Relaxed structures: HgZn3Te4

One point defect at a time was put into HgZn3Te4: Zn vacancy (site 2 of 3); Te vacancy (site 3 of 4); Te vacancy (site 4 of 4). The perfect cell has 32 atoms. Its lattice was held, and the atoms relaxed.

A neutral Zn vacancy (site 2 of 3) in HgZn3Te4 (Pm), 32-atom cell, relaxed in r2SCAN:
31
Lattice="7.2361 0 7.6139 -7.2371 0 7.6148 -7.2366 -8.7685 0.0005" pbc="T T T"
Te -2.86 -4.355 1.256
Hg -0.182 0 1.283
Zn -3.564 -2.109 2.583
Te -6.236 -6.581 2.659
Zn -3.555 -6.534 2.651
Zn -7.235 -6.655 5.126
Te -9.908 -6.594 5.107
Te -2.695 -6.638 5.126
Te -2.672 -2.175 5.106
Zn 0.002 -2.113 5.125
Te -6.266 -4.399 6.216
Te 0.971 -4.369 6.216
Te 1.115 0 6.214
Zn -3.563 -4.434 6.255
Zn -3.647 0 6.335
Hg -0.077 0 8.707
Te 4.304 0 8.764
Hg -7.281 -4.401 8.858
Te -2.861 -4.413 8.87
Hg -0.045 -4.367 8.857
Te -2.88 0 8.903
Zn -3.565 -6.66 10.198
Te -6.245 -6.612 10.272
Te -6.237 -2.187 10.274
Zn -3.555 -2.235 10.265
Te 0.991 -2.157 10.271
Zn -7.315 -6.549 12.694
Zn -0.079 -2.219 12.694
Te -2.696 -2.13 12.74
Zn -3.564 -4.334 13.87
Te 0.923 0 13.861

A neutral Zn vacancy (site 2 of 3) in HgZn3Te4 (Pm), 32-atom cell, relaxed in PBEsol:
31
Lattice="7.1676 0 7.5491 -7.1677 0 7.5492 -7.1676 -8.7022 0.0001" pbc="T T T"
Te -2.834 -4.327 1.247
Hg -0.18 0 1.266
Zn -3.523 -2.085 2.549
Te -6.18 -6.537 2.635
Zn -3.516 -6.49 2.636
Zn -7.159 -6.615 5.091
Te -2.698 -6.633 5.113
Te -9.811 -6.544 5.057
Te -2.644 -2.158 5.057
Zn 0.009 -2.088 5.09
Te -6.21 -4.363 6.158
Zn -3.526 -4.402 6.199
Te 0.958 -4.34 6.158
Te 1.155 0 6.168
Zn -3.61 0 6.278
Hg -0.061 0 8.638
Te 4.248 0 8.636
Hg -7.205 -4.366 8.781
Te -2.834 -4.376 8.796
Hg -0.037 -4.336 8.781
Te -2.845 0 8.825
Zn -3.523 -6.617 10.098
Te -6.187 -6.561 10.184
Te -6.18 -2.165 10.184
Zn -3.516 -2.212 10.185
Te 0.981 -2.141 10.184
Zn -7.263 -6.504 12.588
Zn -0.095 -2.198 12.588
Te -2.698 -2.07 12.662
Zn -3.526 -4.3 13.748
Te 0.911 0 13.739

A neutral Te vacancy (site 3 of 4) in HgZn3Te4 (Pm), 32-atom cell, relaxed in r2SCAN:
31
Lattice="7.2361 0 7.6139 -7.2371 0 7.6148 -7.2366 -8.7685 0.0005" pbc="T T T"
Hg 0.017 0 1.185
Te -2.685 -4.324 1.25
Zn -3.666 -2.179 2.564
Te -6.139 -6.598 2.66
Zn -3.6 -6.17 2.819
Te -9.77 -6.538 5.049
Te -2.534 -2.231 5.048
Zn -7.044 -6.694 5.144
Te -2.53 -6.592 5.149
Zn 0.192 -2.074 5.144
Zn -3.598 0 5.875
Te -6.197 -4.394 6.23
Te 1.04 -4.374 6.23
Zn -3.555 -4.375 6.325
Zn 3.549 0 6.309
Te 0.938 0 6.516
Hg -2.827 0 8.837
Te -2.685 -4.444 8.865
Te 4.478 0 8.864
Hg -7.012 -4.515 8.967
Hg 0.225 -4.253 8.967
Te -6.275 -6.887 10.127
Te 0.962 -1.882 10.126
Zn -3.666 -6.59 10.179
Te -6.14 -2.17 10.275
Zn -3.6 -2.599 10.433
Zn -7.043 -6.528 12.572
Zn 0.193 -2.241 12.571
Te -2.53 -2.176 12.763
Te 1.06 0 13.809
Zn -3.555 -4.394 13.939

A neutral Te vacancy (site 3 of 4) in HgZn3Te4 (Pm), 32-atom cell, relaxed in PBEsol:
31
Lattice="7.1676 0 7.5491 -7.1677 0 7.5492 -7.1676 -8.7022 0.0001" pbc="T T T"
Te -2.646 -4.289 1.238
Hg 0.051 0 1.192
Te -6.087 -6.526 2.64
Zn -3.612 -2.157 2.552
Zn -3.54 -6.176 2.759
Te -9.659 -6.492 5.012
Te -2.492 -2.21 5.012
Zn -6.963 -6.658 5.117
Te -2.489 -6.549 5.097
Zn 0.204 -2.044 5.117
Zn -3.543 0 5.885
Te -6.124 -4.363 6.169
Te 1.044 -4.339 6.169
Zn -3.497 -4.347 6.261
Zn 3.542 0 6.256
Te 0.949 0 6.51
Te -2.646 -4.413 8.787
Hg -3.24 0 8.795
Te 4.459 0 8.79
Hg -6.948 -4.506 8.872
Hg 0.22 -4.197 8.872
Te -6.2 -6.873 10.017
Te 0.968 -1.83 10.017
Zn -3.612 -6.545 10.101
Te -6.087 -2.177 10.19
Zn -3.541 -2.526 10.308
Zn -6.963 -6.476 12.448
Zn 0.205 -2.226 12.448
Te -2.489 -2.153 12.646
Te 1.048 0 13.687
Zn -3.497 -4.355 13.81

A neutral Te vacancy (site 4 of 4) in HgZn3Te4 (Pm), 32-atom cell, relaxed in r2SCAN:
31
Lattice="7.2361 0 7.6139 -7.2371 0 7.6148 -7.2366 -8.7685 0.0005" pbc="T T T"
Te -2.883 -4.341 1.189
Hg -7.025 -7.944 1.608
Zn -3.696 -2.147 2.56
Te -10 -6.576 5.003
Zn -0.032 -2.243 5.013
Te -2.673 -6.576 5.084
Te -2.713 -2.193 5.05
Zn -7.46 -6.576 5.526
Zn -10.96 -8.767 6.217
Te -6.28 -4.362 6.173
Te 0.956 -0.022 6.172
Zn -3.585 -4.372 6.343
Te 0.88 -4.381 6.295
Zn 3.652 -0.013 6.343
Te -2.884 -0.043 8.803
Te -2.781 -4.377 8.869
Hg -7.26 -4.23 8.855
Hg -0.023 -0.154 8.855
Te 4.456 -0.007 8.869
Hg 0.211 -5.208 9.222
Zn -3.694 -6.576 10.005
Zn -10.279 -6.576 10.116
Te -6.337 -6.576 10.195
Te 0.9 -2.479 10.175
Zn -3.696 -2.237 10.174
Te -6.337 -1.905 10.176
Zn -0.032 -2.141 12.627
Zn -7.181 -6.576 12.698
Te -2.714 -2.192 12.665
Zn -3.724 -4.386 13.831
Te 0.879 -0.003 13.91

A neutral Te vacancy (site 4 of 4) in HgZn3Te4 (Pm), 32-atom cell, relaxed in PBEsol:
31
Lattice="7.1676 0 7.5491 -7.1677 0 7.5492 -7.1676 -8.7022 0.0001" pbc="T T T"
Te -2.856 -4.299 1.179
Hg -6.977 -7.894 1.567
Zn -3.027 -6.527 2.477
Zn -3.661 -2.128 2.543
Te -9.911 -6.527 4.957
Te -2.647 -6.527 5.048
Te -2.687 -2.176 5.012
Zn -0.028 -2.229 4.969
Zn -7.373 -6.527 5.44
Te -6.216 -4.322 6.121
Te 0.952 -0.029 6.121
Zn -10.851 -8.699 6.169
Zn -3.547 -4.34 6.292
Te 0.866 -4.349 6.261
Zn 3.621 -0.011 6.292
Te -2.856 -0.052 8.728
Te -2.734 -4.345 8.799
Hg -7.19 -4.206 8.776
Hg -0.023 -0.145 8.776
Te 4.433 -0.006 8.799
Hg 0.191 -5.159 9.117
Zn -3.653 -6.527 9.93
Te -6.278 -6.527 10.11
Te 0.887 -2.463 10.08
Zn -3.661 -2.223 10.092
Te -6.281 -1.888 10.08
Zn -0.028 -2.122 12.518
Zn -7.116 -6.527 12.594
Te -2.687 -2.176 12.561
Zn -3.683 -4.354 13.718
Te 0.866 -0.002 13.81
